Relaxed structures: ScGa2AlN4

One point defect at a time was put into ScGa2AlN4: Sc-on-Al antisite; Sc vacancy; Ga vacancy. The perfect cell has 32 atoms. Its lattice was held, and the atoms relaxed.

ScGa2AlN4 (P-4m2), relaxed in r2SCAN (VASP):
{"group": "P-4m2", "cell": {"a": 3.23, "c": 9.125}, "sites": [["Al", "1b", 0.5, 0.5, 0], ["Ga", "2e", 0, 0, 0.2346], ["N", "2g", 0, 0.5, 0.3578], ["N", "2g", 0, 0.5, 0.889], ["Sc", "1c", 0.5, 0.5, 0.5]]}

ScGa2AlN4 (P-4m2), relaxed in PBEsol (VASP):
{"group": "P-4m2", "cell": {"a": 3.224, "c": 9.101}, "sites": [["Al", "1b", 0.5, 0.5, 0], ["Ga", "2e", 0, 0, 0.2358], ["N", "2g", 0, 0.5, 0.3588], ["N", "2g", 0, 0.5, 0.8878], ["Sc", "1c", 0.5, 0.5, 0.5]]}

A neutral Sc-on-Al antisite in ScGa2AlN4 (P-4m2), 32-atom cell, relaxed in r2SCAN (VASP):
{"group": "I-4m2", "cell": {"a": 6.461, "c": 18.25}, "sites": [["Al", "2b", 0, 0, 0.5], ["Al", "4f", 0, 0.5, 0.0007], ["Ga", "16j", 0.2461, 0.2467, 0.381], ["N", "8i", 0, 0.2456, 0.3185], ["N", "8i", 0, 0.2496, 0.5556], ["N", "8i", 0, 0.2528, 0.822], ["N", "8i", 0, 0.2669, 0.0611], ["Sc", "2a", 0, 0, 0], ["Sc", "2c", 0, 0.5, 0.25], ["Sc", "2d", 0, 0.5, 0.75], ["Sc", "4e", 0, 0, 0.2471]]}

A neutral Sc-on-Al antisite in ScGa2AlN4 (P-4m2), 32-atom cell, relaxed in PBEsol (VASP):
{"group": "I-4m2", "cell": {"a": 6.448, "c": 18.202}, "sites": [["Al", "2b", 0, 0, 0.5], ["Al", "4f", 0, 0.5, 0.0006], ["Ga", "16j", 0.2463, 0.2469, 0.3805], ["N", "8i", 0, 0.2459, 0.3181], ["N", "8i", 0, 0.2496, 0.5562], ["N", "8i", 0, 0.2527, 0.8215], ["N", "8i", 0, 0.2657, 0.0614], ["Sc", "2a", 0, 0, 0], ["Sc", "2c", 0, 0.5, 0.25], ["Sc", "2d", 0, 0.5, 0.75], ["Sc", "4e", 0, 0, 0.2472]]}

A neutral Sc vacancy in ScGa2AlN4 (P-4m2), 32-atom cell, spin-polarized, relaxed in r2SCAN (VASP):
{"group": "I-4m2", "cell": {"a": 6.461, "c": 18.25}, "sites": [["Al", "2a", 0, 0, 0], ["Al", "2b", 0, 0, 0.5], ["Al", "4f", 0, 0.5, 0.0038], ["Ga", "16j", 0.2437, 0.2532, 0.6153], ["N", "8i", 0, 0.2016, 0.3301], ["N", "8i", 0, 0.248, 0.0572], ["N", "8i", 0, 0.255, 0.5513], ["N", "8i", 0, 0.2569, 0.8235], ["Sc", "2d", 0, 0.5, 0.75], ["Sc", "4e", 0, 0, 0.2425]]}

A neutral Sc vacancy in ScGa2AlN4 (P-4m2), 32-atom cell, spin-polarized, relaxed in PBEsol (VASP):
{"group": "I-4m2", "cell": {"a": 6.448, "c": 18.202}, "sites": [["Al", "2a", 0, 0, 0], ["Al", "2b", 0, 0, 0.5], ["Al", "4f", 0, 0.5, 0.0041], ["Ga", "16j", 0.2431, 0.2533, 0.6157], ["N", "8i", 0, 0.198, 0.33], ["N", "8i", 0, 0.2479, 0.058], ["N", "8i", 0, 0.2553, 0.5516], ["N", "8i", 0, 0.2574, 0.8231], ["Sc", "2d", 0, 0.5, 0.75], ["Sc", "4e", 0, 0, 0.2421]]}

A neutral Ga vacancy in ScGa2AlN4 (P-4m2), 32-atom cell, spin-polarized, relaxed in r2SCAN (VASP) (doubtful: the cell, or its vacuum, may be too small for this result):
{"group": "Imm2", "cell": {"a": 6.461, "b": 6.461, "c": 18.25}, "sites": [["Al", "8e", 0.244, 0.2479, 0.002], ["Ga", "2a", 0, 0, 0.1183], ["Ga", "2a", 0, 0, 0.3994], ["Ga", "2a", 0, 0, 0.6183], ["Ga", "2a", 0, 0, 0.88], ["Ga", "2b", 0, 0.5, 0.1206], ["Ga", "2b", 0, 0.5, 0.6123], ["Ga", "2b", 0, 0.5, 0.8828], ["N", "4c", 0.2226, 0, 0.9497], ["N", "4c", 0.2393, 0.5, 0.6748], ["N", "4c", 0.2415, 0.5, 0.9481], ["N", "4c", 0.2495, 0.5, 0.1819], ["N", "4d", 0, 0.1231, 0.3033], ["N", "4d", 0, 0.2462, 0.5539], ["N", "4d", 0, 0.2539, 0.0601], ["N", "4d", 0, 0.2542, 0.8209], ["Sc", "8e", 0.2454, 0.2599, 0.7482]]}

A neutral Ga vacancy in ScGa2AlN4 (P-4m2), 32-atom cell, spin-polarized, relaxed in PBEsol (VASP) (doubtful: the cell, or its vacuum, may be too small for this result):
{"group": "Imm2", "cell": {"a": 6.448, "b": 6.448, "c": 18.202}, "sites": [["Al", "8e", 0.244, 0.2476, 0.002], ["Ga", "2a", 0, 0, 0.1189], ["Ga", "2a", 0, 0, 0.3992], ["Ga", "2a", 0, 0, 0.6188], ["Ga", "2a", 0, 0, 0.8795], ["Ga", "2b", 0, 0.5, 0.1213], ["Ga", "2b", 0, 0.5, 0.6127], ["Ga", "2b", 0, 0.5, 0.8822], ["N", "4c", 0.2227, 0, 0.949], ["N", "4c", 0.2391, 0.5, 0.6753], ["N", "4c", 0.2413, 0.5, 0.9475], ["N", "4c", 0.2496, 0.5, 0.1824], ["N", "4d", 0, 0.1203, 0.3022], ["N", "4d", 0, 0.246, 0.5545], ["N", "4d", 0, 0.2539, 0.0607], ["N", "4d", 0, 0.2544, 0.8204], ["Sc", "8e", 0.2453, 0.2597, 0.7483]]}
